Computed properties of PbSi7C5Ge3 (Pm)

PbSi7C5Ge3 was modelled from SnSi7C5Ge3 (Pm; itself made from SiC by substitution) by replacing Sn by Pb.

PBEsol: plane-wave DFT (VASP), gave the structure

Computing times, on virtual CPUs of a shared server
Method | k-points | One run
PBEsol (VASP) | 6×10×3 | 3.5 min on 4 CPUs
LAK (VASP) | 6×10×3 | 5.3 min on 4 CPUs
One run is the wall time to compute the 16-atom cell from scratch, at fixed geometry with those k-points, plus any analysis of its bands, orbitals and charges, which differs between methods.

An atom moved by 1.6 Å as the cell relaxed, so its bonds may not be those that it was built with. The cell's proportions changed by 23% as it relaxed. A machine-learned potential finds that this structure, once disturbed, distorts and gains at least 24 meV per atom. The density of states is a broadened average over interpolated bands, and can be 20% or more from the value at the Fermi level itself. The formation energy's elemental references include diamond-cubic C.

The crystal is monoclinic, Pm (No. 6), with a = 5.823 Å, b = 3.055 Å, c = 13.021 Å, β = 96.1°. Its sites are C 1a (0.086, 0, 0.0402), 1b (0.956, 1/2, 0.2371), 1a (0.814, 0, 0.4231), 1b (0.051, 1/2, 0.8534), 1a (0.447, 0, 0.2351); Si 1b (0.619, 1/2, 0.1954), 1a (0.503, 0, 0.3816), 1a (0.839, 0, 0.9233), 1a (0.105, 0, 0.1862), 1b (0.962, 1/2, 0.3842), 1a (0.129, 0, 0.7737), 1b (0.210, 1/2, 0.9862); Ge 1b (0.603, 1/2, 0.0134), 1b (0.319, 1/2, 0.4970), 1a (0.548, 0, 0.7633); Pb 1b (0.809, 1/2, 0.6068).

Method | Formation energy (eV/atom) | Volume per atom (Å³) | Density of states within 0.4 eV of E_F (states/eV per atom)
PBEsol | 0.253 | 14.40 | 0.20

It has no band gap in PBEsol. The tight-binding model GFN1-xTB has no result, as it failed a test of convergence.

At 0 K, the machine-learned potential PET-OMat-S finds it unstable, with imaginary vibration at the zone centre (down to 118i cm⁻¹). In PBEsol it is unstable against its elements.